Computed properties of Sn4SSe7 (C2)

Sn4SSe7 was derived from Ge4SSe7 (C2; itself made from GeSe2 by substitution) by replacing Ge by Sn.

We optimised the atoms and lattice with plane-wave r2SCAN in our DFT code, keeping the symmetry. We then ran the hybrid HSE06@PBE (GPAW) on the result. For comparison we relaxed it with PBE (our DFT code).

Computing times, on virtual CPUs of a shared Intel Xeon (Granite Rapids) server
Method | k-points | One run
r2SCAN (our DFT code) | 5×5×3 | 2.7 min on 4 CPUs
r2SCAN (VASP) | 5×5×3 | not given
PBE (our DFT code) | 5×5×3 | 4.1 min on 2 CPUs
TPSS (VASP) | 5×5×3 | not given
HSE06@PBE (GPAW) | 3×3×2 | not given
One run is the wall time to compute the 12-atom cell from scratch, at fixed geometry with those k-points, plus any analysis of its bands, orbitals and charges, which differs between methods.

The formation energy's elemental references include the S8 molecule.

data_Sn4SSe7
_symmetry_space_group_name_H-M 'C2'
_symmetry_Int_Tables_number 5
_cell_length_a 12.005
_cell_length_b 6.104
_cell_length_c 12.093
_cell_angle_alpha 90
_cell_angle_beta 119.64
_cell_angle_gamma 90
loop_
_atom_site_label
_atom_site_fract_x
_atom_site_fract_y
_atom_site_fract_z
S1 0 0.9221 0.5
Sn1 0.1886 0.1894 0.0632
Sn2 0.3154 0.1879 0.439
Se1 0.2467 0.4322 0.7489
Se2 0.1235 0.4408 0.3698
Se3 0.3806 0.4401 0.1288
Se4 0 0.4472 0

Band gap (eV): r2SCAN gives 1.75, HSE06@PBE gives 2.17, PBE gives 1.36
Formation energy (eV/atom): r2SCAN gives −0.392, PBE gives −0.311
Volume per atom (Å³): r2SCAN gives 32.09, PBE gives 34.17
Harmonic-mean electron mass (m_e): r2SCAN gives 0.281, PBE gives 0.288

In r2SCAN the gap is direct; the valence edge is mainly Se p; the conduction edge is mainly Se p and Sn s. Local-orbital LDA in the program CP2K disagrees on the volume per atom, giving 28.15 Å³.

At 0 K, the machine-learned potential SevenNet-l3i5 finds no imaginary vibration in a supercell of 48 atoms.